Hexagonal PdAl2 from first principles

PdAl2 was built from IrAl2 (P-62m) by replacing Ir by Pd.

How was it computed?
r2SCAN: meta-GGA DFT (our DFT code), gave the structure
HSE06: hybrid DFT (our DFT code), relaxed for itself
PBEsol: plane-wave DFT (our DFT code), relaxed for itself

Computing times, on virtual CPUs of a shared AMD EPYC server
Method | k-points | One run
r2SCAN (our DFT code) | 5×5×11 | 42 s on 1 CPU
PBEsol (our DFT code) | 5×5×11 | 27 s on 1 CPU
MS-B86bl (VASP) | 5×5×11 | not given
LAK (VASP) | 5×5×11 | not given
HSE03 (our DFT code) | 5×5×10 | 97 s on 4 CPUs
HSE06 (our DFT code) | 5×5×10 | 1.8 min on 4 CPUs
One run is the wall time to compute the 9-atom cell from scratch, at fixed geometry with those k-points, plus any analysis of its bands, orbitals and charges, which differs between methods.

The resistivity is only the part that phonons cause in a perfect, ordered crystal, by the Boltzmann equation with harmonic phonons and no thermal expansion. In tests, half of 74 compounds measured 1.1 to 2 times r2SCAN's value, or 1.2 to 2.1 times PBEsol's, in part from their defects. A quarter measured more, carbides often several times as much, and a few about a third less than was computed. The mean over directions is the inverse of the mean conductivity, and is near a polycrystal's value. HSE06 tends to make a metal's bands too wide and its moments too large, so a GGA is often nearer to measurement. The density of states is a broadened average over interpolated bands, and can be 20% or more from the value at the Fermi level itself.

Where are the atoms?
The crystal is hexagonal (P-62m). Its primitive cell in extended XYZ format, in Å:
9
Lattice="7.2192 0 0 -3.6096 6.252 0 0 0 2.985" pbc="T T T"
Al -2.266 3.925 0
Al 4.533 0 0
Al 1.343 2.327 0
Al -1.031 1.785 1.492
Al 2.061 0 1.492
Al 2.579 4.467 1.492
Pd 0 0 0
Pd 3.61 2.084 1.492
Pd 0 4.168 1.492

What does the calculation predict?
Property | r2SCAN | HSE06 | PBEsol
Formation energy (eV/atom) | −0.597 | −0.701 | −0.606
Volume per atom (Å³) | 14.97 | 15.06 | 14.95
Resistivity from phonons at 300 K (mean over directions), in μΩ cm | 22.2 | n/a | 23.7
Bulk modulus (GPa) | n/a | n/a | 131
Density of states at E_F (states/eV per atom) | 0.31 | 0.28 | 0.34

It has no band gap in r2SCAN. It has none in HSE03 or HSE06 either.

What is known of its stability?
At 0 K, r2SCAN finds no imaginary vibration in a supercell of 144 atoms.